Computed properties of MnFeCo2 (Cmm2)

The starting structure is that of Fe (Im-3m), with 1/2 of the Fe replaced by Co and 1/4 of the Fe replaced by Mn in one ordered arrangement.

How was it computed?
The geometry is from PBE (VASP, 500 eV cutoff) under symmetry constraints. Single-point runs followed with r2SCAN (GPAW). Values from the machine-learned potential PET-OMat-S follow a separate relaxation.

Computing times, on virtual CPUs of a shared server
Method | k-points | One run
PBE (VASP) | 16×16×2 | not given
r2SCAN (GPAW) | 16×16×2 | 45 min on 8 CPUs
PET-OMat-S | n/a | under 1 s on 1 CPU
One run is the wall time to compute the 8-atom cell from scratch, at fixed geometry with those k-points, plus any analysis of its bands, orbitals and charges, which differs between methods.

The density of states is a broadened average over interpolated bands, and can be 20% or more from the value at the Fermi level itself. The formation energy's elemental references include antiferromagnetic fcc Mn. The spins were started parallel, and another order may lie lower.

Where are the atoms?
The crystal is orthorhombic, Cmm2 (No. 35), with a = 2.791 Å, b = 4.041 Å, c = 16.053 Å. Its sites are Mn 2b (0, 1/2, 0.3754), 2b (0, 1/2, 0.6249); Fe 2a (0, 0, 0.9997), 2a (0, 0, 0.2501); Co 2b (0, 1/2, 0.1247), 2a (0, 0, 0.4997), 2a (0, 0, 0.7502), 2b (0, 1/2, 0.8754).

What does the calculation predict?
Property | PBE | PET-OMat-S | r2SCAN
Formation energy (eV/atom) | 0.072 | 0.059 | n/a
Spin moment per atom (μB) | 1.92 | n/a | 2.33
Volume per atom (Å³) | 11.32 | 11.29 | n/a
Bulk modulus (GPa) | n/a | 130 | n/a
Density of states at E_F (states/eV per atom) | 1.31 | n/a | 0.69

It has no band gap in PBE, and the states at the Fermi level are mainly Co d and Mn d. The force field MEAM disagrees on the bulk modulus, giving 186 GPa.

What is known of its stability?
At 0 K, PET-OMat-S finds no imaginary vibration at the zone centre. In PBE it is unstable against its elements.